InB5Al2N8 (I-4m2)

This crystal was built from InGa5Al2N8 (I-4m2; itself made from Ga3AlN4 by substitution) by replacing Ga by B.

How was it computed?
VASP relaxed the cell in PBEsol, with PBE PAW potentials (B, N, Al, In_d), a 520 eV cutoff, Gaussian smearing of 0.1 eV. That geometry also served for the hybrid HSE06@PBE (GPAW). A copy was also relaxed with the machine-learned potential PET-OMat-S.

Computing times, on virtual CPUs of a shared server
Method | k-points | One run
PBEsol (VASP) | 7×7×7 | not given
r2SCAN (VASP) | 7×7×7 | not given
HSE06@PBE (GPAW) | 4×4×4 | 7.9 min on 4 CPUs
PET-OMat-S | n/a | under 1 s on 1 CPU
One run is the wall time to compute the 16-atom cell from scratch, at fixed geometry with those k-points, plus any analysis of its bands, orbitals and charges, which differs between methods.

Where are the atoms?
The crystal is tetragonal (I-4m2). Its primitive cell in extended XYZ format, in Å:
16
Lattice="-2.8032 2.8032 4.1324 2.8032 -2.8032 4.1324 2.8032 2.8032 -4.1324" pbc="T T T"
N 1.31 0 4.905
N 2.803 1.298 3.146
N 1.493 2.803 0.772
N 2.803 -1.298 3.146
N 1.506 0 0.986
N 2.803 1.493 -0.772
N 4.101 0 0.986
N 0 1.31 3.36
Al 0 0 6.192
Al 0 0 2.073
B 1.34 -1.34 4.132
B 2.803 0 2.066
B 1.464 1.464 0
B -1.34 1.34 4.132
B 1.34 1.34 4.132
In 0 2.803 2.066

What does the calculation predict?
Property | Method and value
Band gap (eV) | PBEsol gives 2.99, HSE06@PBE gives 4.42
Formation energy (eV/atom) | PBEsol gives −0.735, PET-OMat-S gives −0.631
Volume per atom (Å³) | PBEsol gives 8.12, PET-OMat-S gives 8.29
Bulk modulus (GPa) | PET-OMat-S gives 242
Harmonic-mean electron mass (m_e) | PBEsol gives 0.478

In PBEsol the gap is direct; the valence edge is mainly N p.

What is known of its stability?
At 0 K, PET-OMat-S finds no imaginary vibration at the zone centre.